Crystal record: ZnPbPAs (I212121)

This crystal was built from ZnSnPAs (I212121; itself made from ZnSnP2 by substitution) by replacing Sn by Pb.

Structure relaxed by PBE in the program VASP. Relaxed separately: the machine-learned potential PET-OMAD-S.

Computing times, on virtual CPUs of a shared server
Method | k-points | One run
PBE (VASP) | 7×7×7 | 4 min on 2 CPUs
mBJ (VASP) | 7×7×7 | 2.1 min on 6 CPUs
PET-OMAD-S | n/a | under 1 s on 1 CPU
One run is the wall time to compute the 8-atom cell from scratch, at fixed geometry with those k-points, plus any analysis of its bands, orbitals and charges, which differs between methods.

The formation energy's elemental references include orthorhombic P.

data_ZnPbPAs
_symmetry_space_group_name_H-M 'I212121'
_symmetry_Int_Tables_number 24
_cell_length_a 5.888
_cell_length_b 5.919
_cell_length_c 12.005
_cell_angle_alpha 90
_cell_angle_beta 90
_cell_angle_gamma 90
loop_
_atom_site_label
_atom_site_fract_x
_atom_site_fract_y
_atom_site_fract_z
P1 0.25 0.9708 0
Zn1 0 0.25 0.3859
As1 0.7969 0 0.25
Pb1 0 0.25 0.8749

Zn has 2 As at 2.51 and 2 P at 2.40 Å.

At 0 K, PET-OMAD-S finds no imaginary vibration in a supercell of 64 atoms.

Method | Formation energy (eV/atom) | Volume per atom (Å³) | Bulk modulus (GPa)
PBE | −0.021 | 26.15 | n/a
PET-OMAD-S | 0.047 | 24.82 | 57

It has no band gap in PBE.